Crystal record: Na8Tl2Cl3F5Br2 (Pm)

This crystal was modelled from Na4TlCl4Br (R-3m; itself made from NaCl by substitution) by replacing 62.5% of the Cl by F in an ordered pattern.

PBEsol: plane-wave DFT (VASP), gave the structure
HSE06@PBE: hybrid DFT (GPAW), at the PBEsol geometry

Computing times, on virtual CPUs of a shared server
Method | k-points | One run
PBEsol (VASP) | 5×3×1 | not given
HSE06@PBE (GPAW) | 3×2×1 | 2 min on 4 CPUs
One run is the wall time to compute the 20-atom cell from scratch, at fixed geometry with those k-points, plus any analysis of its bands, orbitals and charges, which differs between methods.

An atom moved by 1.7 Å as the cell relaxed, so its bonds may not be those that it was built with. The HSE06@PBE k-mesh misses a band edge, which was reached by a step of 0.63 eV along the PBEsol bands. Spin-orbit coupling is left out of the properties listed below, though the crystal holds Tl. The formation energy's elemental references include the Br2 molecule.

The crystal is monoclinic (Pm). Its primitive cell in extended XYZ format, in Å:
20
Lattice="3.6846 0 0 0 -6.4618 0.2405 0 2.7469 -16.9277" pbc="T T T"
Na 0 0.002 -4.402
Na 1.842 -3.15 -5.022
Na 0 -3.728 -12.274
Na 1.842 -0.658 -12.216
Na 0 0.425 -14.781
Na 1.842 -2.597 -14.694
Na 0 -4.683 -1.585
Na 1.842 -1.177 -1.608
Cl 0 -4.629 -6.38
Cl 0 0.739 -10.436
Cl 0 -2.465 -3.216
F 1.842 -1.059 -5.886
F 1.842 -2.75 -11.324
F 1.842 1.363 -13.536
F 0 -1.6 -13.518
F 1.842 -5.803 -2.806
Br 0 2.585 -16.639
Br 1.842 -0.644 -16.741
Tl 1.842 -3.696 -9.112
Tl 0 -0.876 -7.624

Property | Method and value
Band gap (eV) | PBEsol gives 1.49, HSE06@PBE gives 2.53
Formation energy (eV/atom) | PBEsol gives −1.970
Volume per atom (Å³) | PBEsol gives 20.03
Harmonic-mean electron mass (m_e) | PBEsol gives 1.266

In PBEsol the gap is indirect; the valence edge is mainly Br p.

At 0 K, the machine-learned potential PET-MAD-S 1.6 finds a vibration that is very soft or unstable.